Relaxed structures: Ba2PdNiSb2

In Ba2PdNiSb2, every Pd atom was replaced by Co, Ag, Pt or Au. Each began in the structure of Ba2PdNiSb2, and the atoms and the lattice relaxed within its symmetry.

Ba2PdNiSb2 (P-6m2), spin-polarized, relaxed in GAM (VASP):
{"group": "P-6m2", "cell": {"a": 4.635, "c": 10.049}, "sites": [["Ba", "2i", "2/3", "1/3", 0.248], ["Ni", "1a", 0, 0, 0], ["Pd", "1d", "1/3", "2/3", 0.5], ["Sb", "1b", 0, 0, 0.5], ["Sb", "1c", "1/3", "2/3", 0]]}

Ba2PdNiSb2 (P-6m2), spin-polarized, relaxed in HSE06 (our DFT code):
{"group": "P-6m2", "cell": {"a": 4.511, "c": 9.936}, "sites": [["Ba", "2i", "2/3", "1/3", 0.2506], ["Ni", "1a", 0, 0, 0], ["Pd", "1d", "1/3", "2/3", 0.5], ["Sb", "1b", 0, 0, 0.5], ["Sb", "1c", "1/3", "2/3", 0]]}

Ba2PdNiSb2 (P-6m2), spin-polarized, relaxed in HSE12 (our DFT code) (doubtful):
{"group": "P-6m2", "cell": {"a": 4.561, "c": 9.884}, "sites": [["Ba", "2i", "2/3", "1/3", 0.2551], ["Ni", "1a", 0, 0, 0], ["Pd", "1d", "1/3", "2/3", 0.5], ["Sb", "1b", 0, 0, 0.5], ["Sb", "1c", "1/3", "2/3", 0]]}

Ba2CoNiSb2 (P-6m2), spin-polarized, relaxed in GAM (VASP) (doubtful):
{"group": "P-6m2", "cell": {"a": 4.552, "c": 10.057}, "sites": [["Ba", "2i", "2/3", "1/3", 0.2458], ["Co", "1d", "1/3", "2/3", 0.5], ["Ni", "1a", 0, 0, 0], ["Sb", "1b", 0, 0, 0.5], ["Sb", "1c", "1/3", "2/3", 0]]}

Ba2CoNiSb2 (P-6m2), spin-polarized, relaxed in r2SCAN (our DFT code) (doubtful):
{"group": "P-6m2", "cell": {"a": 4.501, "c": 9.874}, "sites": [["Ba", "2i", "2/3", "1/3", 0.2388], ["Co", "1d", "1/3", "2/3", 0.5], ["Ni", "1a", 0, 0, 0], ["Sb", "1b", 0, 0, 0.5], ["Sb", "1c", "1/3", "2/3", 0]]}

Ba2CoNiSb2 (P-6m2), spin-polarized, relaxed in HSE06 (our DFT code) (doubtful):
{"group": "P-6m2", "cell": {"a": 4.537, "c": 9.802}, "sites": [["Ba", "2i", "2/3", "1/3", 0.2362], ["Co", "1d", "1/3", "2/3", 0.5], ["Ni", "1a", 0, 0, 0], ["Sb", "1b", 0, 0, 0.5], ["Sb", "1c", "1/3", "2/3", 0]]}

Ba2AgNiSb2 (P-6m2), spin-polarized, relaxed in GAM (VASP):
{"group": "P-6m2", "cell": {"a": 4.787, "c": 9.783}, "sites": [["Ag", "1d", "1/3", "2/3", 0.5], ["Ba", "2i", "2/3", "1/3", 0.239], ["Ni", "1a", 0, 0, 0], ["Sb", "1b", 0, 0, 0.5], ["Sb", "1c", "1/3", "2/3", 0]]}

Ba2AgNiSb2 (P-6m2), spin-polarized, relaxed in r2SCAN (our DFT code):
{"group": "P-6m2", "cell": {"a": 4.642, "c": 9.706}, "sites": [["Ag", "1d", "1/3", "2/3", 0.5], ["Ba", "2i", "2/3", "1/3", 0.2424], ["Ni", "1a", 0, 0, 0], ["Sb", "1b", 0, 0, 0.5], ["Sb", "1c", "1/3", "2/3", 0]]}

Ba2PtNiSb2 (P-6m2), spin-polarized, relaxed in GAM (VASP):
{"group": "P-6m2", "cell": {"a": 4.611, "c": 10.065}, "sites": [["Ba", "2i", "2/3", "1/3", 0.2492], ["Ni", "1a", 0, 0, 0], ["Pt", "1d", "1/3", "2/3", 0.5], ["Sb", "1b", 0, 0, 0.5], ["Sb", "1c", "1/3", "2/3", 0]]}

Ba2PtNiSb2 (P-6m2), spin-polarized, relaxed in r2SCAN (our DFT code):
{"group": "P-6m2", "cell": {"a": 4.511, "c": 9.939}, "sites": [["Ba", "2i", "2/3", "1/3", 0.2504], ["Ni", "1a", 0, 0, 0], ["Pt", "1d", "1/3", "2/3", 0.5], ["Sb", "1b", 0, 0, 0.5], ["Sb", "1c", "1/3", "2/3", 0]]}

Ba2PtNiSb2 (P-6m2), spin-polarized, relaxed in HSE06 (our DFT code):
{"group": "P-6m2", "cell": {"a": 4.492, "c": 9.988}, "sites": [["Ba", "2i", "2/3", "1/3", 0.2487], ["Ni", "1a", 0, 0, 0], ["Pt", "1d", "1/3", "2/3", 0.5], ["Sb", "1b", 0, 0, 0.5], ["Sb", "1c", "1/3", "2/3", 0]]}

Ba2AuNiSb2 (P-6m2), relaxed in GAM (VASP):
{"group": "P-6m2", "cell": {"a": 4.74, "c": 9.878}, "sites": [["Au", "1d", "1/3", "2/3", 0.5], ["Ba", "2i", "2/3", "1/3", 0.2367], ["Ni", "1a", 0, 0, 0], ["Sb", "1b", 0, 0, 0.5], ["Sb", "1c", "1/3", "2/3", 0]]}

Ba2AuNiSb2 (P-6m2), relaxed in r2SCAN (our DFT code):
{"group": "P-6m2", "cell": {"a": 4.611, "c": 9.765}, "sites": [["Au", "1d", "1/3", "2/3", 0.5], ["Ba", "2i", "2/3", "1/3", 0.2416], ["Ni", "1a", 0, 0, 0], ["Sb", "1b", 0, 0, 0.5], ["Sb", "1c", "1/3", "2/3", 0]]}

Ba2AuNiSb2 (P-6m2), relaxed in HSE06 (our DFT code):
{"group": "P-6m2", "cell": {"a": 4.602, "c": 9.784}, "sites": [["Au", "1d", "1/3", "2/3", 0.5], ["Ba", "2i", "2/3", "1/3", 0.2393], ["Ni", "1a", 0, 0, 0], ["Sb", "1b", 0, 0, 0.5], ["Sb", "1c", "1/3", "2/3", 0]]}

Ba2AuNiSb2 (P-6m2), relaxed in HSE12 (our DFT code):
{"group": "P-6m2", "cell": {"a": 4.598, "c": 9.773}, "sites": [["Au", "1d", "1/3", "2/3", 0.5], ["Ba", "2i", "2/3", "1/3", 0.239], ["Ni", "1a", 0, 0, 0], ["Sb", "1b", 0, 0, 0.5], ["Sb", "1c", "1/3", "2/3", 0]]}
